Relaxed structures: Zr

Films of Zr with (10-10) faces were cut to different thicknesses. Each has the bulk's composition, and bare surfaces. The in-plane lattice was held at the bulk's, and all atoms relaxed.

The (10-10) surface of Zr (P63/mmc), 5.5 Å film, relaxed in PBEsol (VASP):
4
Lattice="3.1828 0 0 0 5.1265 0 0 0 16.6752" pbc="T T F"
Zr 0 1.282 7.118
Zr 1.591 3.845 7.118
Zr 1.591 1.282 9.557
Zr 0 3.845 9.558

The (10-10) surface of Zr (P63/mmc), 8.3 Å film, relaxed in PBEsol (VASP):
6
Lattice="3.1828 0 0 0 5.1265 0 0 0 19.4315" pbc="T T F"
Zr 0 1.282 7.167
Zr 1.591 3.845 7.169
Zr 1.591 1.282 9.715
Zr 0 3.845 9.716
Zr 0 1.282 12.262
Zr 1.591 3.845 12.264

The (10-10) surface of Zr (P63/mmc), 13.8 Å film, relaxed in PBEsol (VASP):
10
Lattice="3.1828 0 0 0 5.1265 0 0 0 24.9443" pbc="T T F"
Zr 1.591 3.845 6.607
Zr 0 1.282 7.475
Zr 0 3.845 9.217
Zr 1.591 1.282 10.197
Zr 1.591 3.845 12.001
Zr 0 1.282 12.943
Zr 0 3.845 14.748
Zr 1.591 1.282 15.727
Zr 1.591 3.845 17.469
Zr 0 1.282 18.337
